Relaxed structures: In2CrTeO8

Films of In2CrTeO8 with (010) faces were cut to different thicknesses. Each has the bulk's composition, and bare surfaces. Indices refer to the conventional cell of the ordered crystal (Cmmm). The in-plane lattice was held at the bulk's, and all atoms relaxed.

The (010) surface of In2CrTeO8 (Cmmm), 3.4 Å film, spin-polarized, relaxed in r2SCAN:
12
Lattice="6.2452 0 0 0 6.5691 0 0 0 15.4555" pbc="T T F"
O 1.597 0 6.513
O 4.648 0 6.513
Cr 0 0 7.728
Te 3.123 0 7.728
O 0 1.924 7.728
O 3.123 1.992 7.728
In 1.525 3.285 7.728
In 4.72 3.285 7.728
O 0 4.645 7.728
O 3.123 4.578 7.728
O 1.597 0 8.942
O 4.648 0 8.942

The (010) surface of In2CrTeO8 (Cmmm), 3.4 Å film, spin-polarized, relaxed in PBEsol:
12
Lattice="6.2435 0 0 0 6.5748 0 0 0 15.4555" pbc="T T F"
O 1.568 0 6.513
O 4.675 0 6.513
Cr 0 0 7.728
Te 3.122 0 7.728
O 0 1.922 7.728
O 3.122 2 7.728
In 1.519 3.287 7.728
In 4.725 3.287 7.728
O 3.122 4.575 7.728
O 0 4.653 7.728
O 1.568 0 8.942
O 4.675 0 8.942

The (010) surface of In2CrTeO8 (Cmmm), 6.9 Å film, spin-polarized, relaxed in r2SCAN:
24
Lattice="6.2452 0 0 0 6.5691 0 0 0 18.8891" pbc="T T F"
O 1.548 0 6.358
O 4.697 0 6.358
Cr 0 0 7.484
Te 3.123 0 7.483
O 3.123 1.954 7.494
O 3.123 4.615 7.494
O 0 1.869 7.7
O 0 4.7 7.7
In 1.541 3.285 7.974
In 4.705 3.285 7.974
O 1.672 0 8.814
O 4.574 0 8.814
O 1.672 3.285 10.075
O 4.574 3.285 10.075
In 1.541 0 10.915
In 4.705 0 10.915
O 0 1.416 11.189
O 0 5.153 11.189
O 3.123 1.33 11.395
Cr 0 3.285 11.405
Te 3.123 3.285 11.407
O 3.123 5.239 11.395
O 1.548 3.285 12.531
O 4.697 3.285 12.531

The (010) surface of In2CrTeO8 (Cmmm), 6.9 Å film, spin-polarized, relaxed in PBEsol:
24
Lattice="6.2435 0 0 0 6.5748 0 0 0 18.8891" pbc="T T F"
O 1.512 0 6.367
O 4.732 0 6.367
Cr 0 0 7.491
Te 3.122 0 7.49
O 3.122 1.967 7.462
O 3.122 4.607 7.462
O 0 1.869 7.693
O 0 4.706 7.693
In 1.534 3.287 7.966
In 4.709 3.287 7.966
O 1.651 0 8.817
O 4.593 0 8.817
O 1.651 3.287 10.072
O 4.593 3.287 10.072
In 1.534 0 10.923
In 4.709 0 10.923
O 0 1.419 11.196
O 0 5.156 11.196
O 3.122 1.32 11.427
Cr 0 3.287 11.399
Te 3.122 3.287 11.399
O 3.122 5.255 11.427
O 1.512 3.287 12.522
O 4.732 3.287 12.522

The (010) surface of In2CrTeO8 (Cmmm), 10.3 Å film, spin-polarized, relaxed in r2SCAN:
36
Lattice="6.2452 0 0 0 6.5691 0 0 0 22.3228" pbc="T T F"
O 1.565 0 6.468
O 4.68 0 6.468
O 3.123 1.954 7.533
O 3.123 4.615 7.533
Cr 0 0 7.579
Te 3.123 0 7.624
O 0 1.876 7.646
O 0 4.693 7.646
In 1.53 3.285 7.825
In 4.715 3.285 7.825
O 1.642 0 8.93
O 4.603 0 8.93
O 1.608 3.285 9.942
O 4.637 3.285 9.942
In 1.534 0 11.161
In 4.711 0 11.161
O 3.123 1.396 11.161
O 0 1.456 11.161
Cr 0 3.285 11.161
Te 3.123 3.285 11.161
O 0 5.113 11.161
O 3.123 5.173 11.161
O 1.608 3.285 12.381
O 4.637 3.285 12.381
O 1.642 0 13.393
O 4.603 0 13.393
In 1.53 3.285 14.497
In 4.715 3.285 14.497
Cr 0 0 14.744
Te 3.123 0 14.699
O 0 1.876 14.677
O 0 4.693 14.677
O 3.123 1.954 14.789
O 3.123 4.615 14.789
O 1.565 0 15.855
O 4.68 0 15.855

The (010) surface of In2CrTeO8 (Cmmm), 10.3 Å film, spin-polarized, relaxed in PBEsol:
36
Lattice="6.2435 0 0 0 6.5748 0 0 0 22.3228" pbc="T T F"
O 1.526 0 6.463
O 4.718 0 6.463
O 3.122 1.965 7.477
O 3.122 4.61 7.477
Cr 0 0 7.56
Te 3.122 0 7.627
O 0 1.876 7.635
O 0 4.699 7.635
In 1.525 3.287 7.825
In 4.718 3.287 7.825
O 1.619 0 8.917
O 4.625 0 8.917
O 1.592 3.287 9.941
O 4.652 3.287 9.941
In 1.522 0 11.161
In 4.722 0 11.161
O 3.122 1.382 11.161
O 0 1.453 11.161
Cr 0 3.287 11.161
Te 3.122 3.287 11.161
O 0 5.122 11.161
O 3.122 5.192 11.161
O 1.592 3.287 12.382
O 4.652 3.287 12.382
O 1.619 0 13.406
O 4.625 0 13.406
In 1.525 3.287 14.498
In 4.718 3.287 14.498
Te 3.122 0 14.695
O 0 1.876 14.688
O 0 4.699 14.688
Cr 0 0 14.763
O 3.122 1.965 14.846
O 3.122 4.61 14.846
O 1.526 0 15.86
O 4.718 0 15.86
